Relaxed structures: BN

In BN, one N atom in 27 was replaced by C or P. All runs used one cell of 54 atoms, in which the atoms and the lattice relaxed.

C substituting for N in BN (F-43m), 1 in 27, spin-polarized, relaxed in r2SCAN (VASP):
{"group": "F-43m", "cell": {"a": 10.861}, "sites": [["B", "4d", 0.25, 0.25, 0.75], ["B", "16e", 0.0833, 0.0833, 0.4167], ["B", "16e", 0.0839, 0.0839, 0.0839], ["B", "24g", 0.0832, 0.25, 0.25], ["B", "48h", 0.0833, 0.0833, 0.7501], ["C", "4a", 0, 0, 0], ["N", "16e", 0.1667, 0.1667, 0.3333], ["N", "16e", 0.1667, 0.1667, 0.6667], ["N", "24f", 0, 0, 0.3333], ["N", "48h", 0.0001, 0.1674, 0.8326]]}

P substituting for N in BN (F-43m), 1 in 27, relaxed in r2SCAN (VASP):
{"group": "F-43m", "cell": {"a": 10.963}, "sites": [["B", "4d", 0.25, 0.25, 0.75], ["B", "16e", 0.0835, 0.0835, 0.4165], ["B", "16e", 0.0931, 0.0931, 0.0931], ["B", "24g", 0.0826, 0.25, 0.25], ["B", "48h", 0.0834, 0.0834, 0.7493], ["N", "16e", 0.1666, 0.1666, 0.3334], ["N", "16e", 0.1666, 0.1666, 0.6666], ["N", "24f", 0, 0, 0.3334], ["N", "48h", 0.0005, 0.1695, 0.1695], ["P", "4a", 0, 0, 0]]}

P substituting for N in BN (F-43m), 1 in 27, relaxed in PBEsol (VASP):
{"group": "F-43m", "cell": {"a": 10.944}, "sites": [["B", "4d", 0.25, 0.25, 0.75], ["B", "16e", 0.0834, 0.0834, 0.4166], ["B", "16e", 0.0935, 0.0935, 0.0935], ["B", "24g", 0.0827, 0.25, 0.25], ["B", "48h", 0.0834, 0.0834, 0.7494], ["N", "16e", 0.1666, 0.1666, 0.3334], ["N", "16e", 0.1666, 0.1666, 0.6666], ["N", "24f", 0, 0, 0.3334], ["N", "48h", 0.0004, 0.1695, 0.1695], ["P", "4a", 0, 0, 0]]}
